Relaxed structures: CoCuInSb

In CoCuInSb, one In atom in 8 was replaced by Mg or Hg. All runs used one cell of 32 atoms, in which the atoms and the lattice relaxed.

Mg substituting for In in CoCuInSb (Pmn21), 1 in 8, relaxed in PBE:
32
Lattice="0 5.0653 7.152 0 -5.0888 7.1689 7.9495 -5.0771 0.0085" pbc="T T T"
Sb 3.956 -2.541 0.543
Cu 5.993 -3.887 1.806
Co 1.987 -1.412 1.758
In 0.013 -0.081 3.023
Sb 5.944 -2.591 4.129
Sb 1.987 -2.576 4.157
Co 7.898 -3.694 5.349
Cu 3.971 -6.276 5.386
Co 0 -3.68 5.366
Co 3.975 -3.68 5.366
Cu 0.018 -1.168 5.397
Cu 3.957 -1.168 5.397
In 1.987 -5.019 6.603
In 5.947 -5.029 6.615
In 5.977 0.048 6.607
Mg 1.987 0.082 6.614
Sb 0.023 -2.433 7.719
Sb 3.951 -2.433 7.719
Sb 0.019 2.525 7.695
Co 5.928 -6.491 8.938
Co 5.996 -1.414 8.929
Cu 1.987 -3.906 8.965
Cu 5.931 -3.898 8.967
Co 1.987 -1.428 9.008
Cu 1.987 1.146 8.976
In 3.962 -5.17 10.192
In 7.932 -5.157 10.183
In 3.992 -0.08 10.175
Sb 5.98 -2.603 11.289
Sb 1.987 -2.676 11.353
Co 4.026 -3.706 12.509
Cu 0.004 -1.211 12.538

Hg substituting for In in CoCuInSb (Pmn21), 1 in 8, relaxed in PBE:
32
Lattice="0 5.1011 7.1536 0 -5.0997 7.1526 7.9558 -5.1004 -0.0005" pbc="T T T"
Sb 3.986 -2.493 0.561
Cu 5.973 -3.901 1.802
Co 1.989 -1.405 1.772
In 7.954 -5.174 3.018
Sb 1.989 -2.62 4.112
Sb 5.965 -2.609 4.139
Co 7.948 -3.688 5.338
Cu 3.977 -6.291 5.377
Cu 7.949 -6.297 5.383
Co 0.013 -3.693 5.355
Co 3.965 -3.693 5.355
Cu 3.985 -1.196 5.384
In 1.989 -5.037 6.596
In 5.965 -5.026 6.59
Hg 1.989 0.044 6.585
In 5.969 0.074 6.59
Sb 0.005 -2.486 7.719
Sb 3.973 -2.486 7.719
Sb 7.948 -2.493 7.714
Co 5.971 -6.497 8.931
Co 5.963 -1.396 8.931
Cu 1.989 1.189 8.925
Cu 1.989 -3.916 8.958
Cu 5.961 -3.901 8.956
Co 1.989 -1.424 8.966
In 3.98 -5.173 10.172
In 0.005 -0.054 10.168
In 3.972 -0.054 10.168
Sb 1.989 -2.605 11.291
Sb 5.969 -2.609 11.292
Co 3.986 -3.687 12.491
Cu 0.001 -1.19 12.53
